Trigonal Pb4GeS2Se3 from first principles

Pb4GeS2Se3 was built from Pb4SnS2Se3 (R3m; itself made from Pb4SnS4Te by substitution) by replacing Sn by Ge.

How was it computed?
r2SCAN: meta-GGA DFT (VASP), gave the structure
PBEsol: plane-wave DFT (VASP), relaxed for itself
PET-OMat-S: machine-learned potential, relaxed for itself

Computing times, on virtual CPUs of a shared Intel Xeon server
Method | k-points | One run
r2SCAN (VASP) | 9×9×9 | 3.6 min on 8 CPUs
PBEsol (VASP) | 9×9×9 | 2.6 min on 6 CPUs
PET-OMat-S | n/a | under 1 s on 1 CPU
One run is the wall time to compute the 10-atom cell from scratch, at fixed geometry with those k-points, plus any analysis of its bands, orbitals and charges, which differs between methods.

A machine-learned potential finds that this structure, once disturbed, distorts and gains at least 8 meV per atom. Spin-orbit coupling is left out of the properties listed below, though the crystal holds Pb. The formation energy's elemental references include the S8 molecule.

Where are the atoms?
The crystal is trigonal (R3m). Its primitive cell in POSCAR format:
Pb4GeS2Se3
1.0
-4.2209 0 0
2.1105 -3.6554 0
2.1105 1.2185 17.5205
S Se Ge Pb
2 3 1 4
Direct
0.391 0.6955 0.0866
0.8069 0.9035 0.7104
0.1953 0.0977 0.293
0.0039 0.5019 0.5058
0.5869 0.2934 0.8803
0.201 0.6005 0.8015
0.998 0.999 0.997
0.797 0.3985 0.1954
0.6056 0.8028 0.4084
0.4143 0.2072 0.6215

What does the calculation predict?
Property | r2SCAN | PBEsol | PET-OMat-S
Band gap (eV) | 0.65 | 0.09 | n/a
Formation energy (eV/atom) | −0.548 | −0.465 | −0.470
Volume per atom (Å³) | 27.03 | 25.87 | 27.52
Harmonic-mean electron mass (m_e) | 0.180 | n/a | n/a

In r2SCAN the gap is direct; the valence edge is mainly Se p, Pb s and S p.

What is known of its stability?
At 0 K, PET-OMat-S finds it unstable, with imaginary vibration at the zone centre (down to 55i cm⁻¹).